Relaxed structures: TiWGa6

Films of TiWGa6 with (010) faces were cut to different thicknesses. Each has the bulk's composition, and bare surfaces. Indices refer to the conventional cell of the ordered crystal (C2/m). On the tetragonal axes of the simpler crystal in which Ti and W aren't told apart, (010) is of the type {100}. The in-plane lattice was held at the bulk's, and all atoms relaxed.

The (010) surface of TiWGa6 (C2/m), 3.8 Å film, relaxed in PBE (GPAW):
16
Lattice="7.6252 0.0001 0 -3.8034 8.6685 0 0 0 14.893" pbc="T T F"
Ga 5.588 0.547 6.064
Ga -1.766 8.122 6.064
Ga -0.206 2.507 6.309
Ga 4.027 6.162 6.309
Ga 3.952 2.512 6.937
Ti 1.911 4.334 6.942
Ga -0.131 6.157 6.937
W -1.902 4.334 7.309
W 0 0 7.584
Ti 3.813 0 7.951
Ga 1.771 1.822 7.956
Ga 2.051 6.846 7.956
Ga 5.929 1.828 8.584
Ga -2.107 6.841 8.584
Ga 0.136 3.788 8.829
Ga 3.686 4.881 8.829

The (010) surface of TiWGa6 (C2/m), 5.7 Å film, relaxed in PBE (GPAW):
24
Lattice="7.6252 0.0001 0 -3.8034 8.6685 0 0 0 16.786" pbc="T T F"
Ti 1.911 4.334 6.306
Ga 1.884 0.42 6.395
Ga 3.887 2.339 6.384
Ga -0.06 2.361 6.419
Ga -0.065 6.33 6.384
Ga 3.882 6.308 6.419
Ga 1.937 8.248 6.395
W -1.902 4.334 7.115
W 0 0 8.393
Ti 3.813 0 8.393
Ga 5.733 1.892 8.393
Ga 1.89 2.192 8.393
Ga 3.483 4.303 8.393
Ga 0.339 4.366 8.393
Ga 1.932 6.477 8.393
Ga -1.912 6.776 8.393
W -1.902 4.334 9.671
Ga 1.884 0.42 10.392
Ga 3.887 2.339 10.402
Ga -0.06 2.361 10.367
Ga -0.065 6.33 10.402
Ga 3.882 6.308 10.367
Ga 1.937 8.248 10.392
Ti 1.911 4.334 10.48

The (010) surface of TiWGa6 (C2/m), 7.6 Å film, relaxed in PBE (GPAW):
32
Lattice="7.6252 0.0001 0 -3.8034 8.6685 0 0 0 18.679" pbc="T T F"
Ga 1.836 0.604 6.285
Ga -0.074 2.417 6.321
Ga 3.896 6.252 6.321
Ga 1.986 8.064 6.285
Ga 3.89 2.349 6.434
Ga -0.068 6.32 6.434
Ti 1.911 4.334 6.633
W -1.902 4.334 6.825
Ti 3.813 0 8.229
W 0 0 8.335
Ga 5.79 2.054 8.272
Ga -1.968 6.614 8.272
Ga 1.836 2.225 8.439
Ga 1.986 6.444 8.439
Ga 3.79 4.313 8.539
Ga 0.032 4.355 8.539
Ga 1.933 0.021 10.14
Ga 1.889 8.647 10.14
Ga 3.888 2.11 10.24
Ga -0.066 6.559 10.24
W -1.902 4.334 10.344
Ga -0.067 2.28 10.407
Ti 1.911 4.334 10.45
Ga 3.888 6.388 10.407
W 0 0 11.854
Ti 3.813 0 12.046
Ga 1.834 1.985 12.245
Ga 1.988 6.683 12.245
Ga 5.798 1.917 12.358
Ga 3.888 3.73 12.394
Ga -0.066 4.939 12.394
Ga -1.976 6.751 12.358

The (010) surface of TiWGa6 (C2/m), 9.5 Å film, relaxed in PBE (GPAW):
40
Lattice="7.6252 0.0001 0 -3.8034 8.6685 0 0 0 20.572" pbc="T T F"
Ga 1.846 0.421 6.31
Ga -0.053 2.377 6.337
Ga 3.874 6.292 6.337
Ga 1.976 8.247 6.31
Ga 3.88 2.325 6.386
Ga -0.058 6.343 6.386
Ti 1.911 4.334 6.615
W -1.902 4.334 6.803
Ga 5.742 2.038 8.253
Ga -1.92 6.631 8.253
W 0 0 8.448
Ti 3.813 0 8.352
Ga 1.873 2.172 8.384
Ga 1.948 6.497 8.384
Ga 0.031 4.347 8.466
Ga 3.791 4.322 8.466
Ga 1.928 0.041 10.286
Ga 3.89 2.146 10.286
Ga -0.065 2.162 10.286
W -1.902 4.334 10.286
Ti 1.911 4.334 10.286
Ga -0.068 6.523 10.286
Ga 3.887 6.506 10.286
Ga 1.894 8.627 10.286
W 0 0 12.124
Ga 0.031 4.347 12.106
Ga 3.791 4.322 12.106
Ti 3.813 0 12.22
Ga 1.873 2.172 12.189
Ga 1.948 6.497 12.189
Ga 5.742 2.038 12.32
Ga -1.92 6.631 12.32
W -1.902 4.334 13.769
Ti 1.911 4.334 13.957
Ga 3.88 2.325 14.186
Ga -0.053 2.377 14.235
Ga -0.058 6.343 14.186
Ga 3.874 6.292 14.235
Ga 1.846 0.421 14.262
Ga 1.976 8.247 14.262
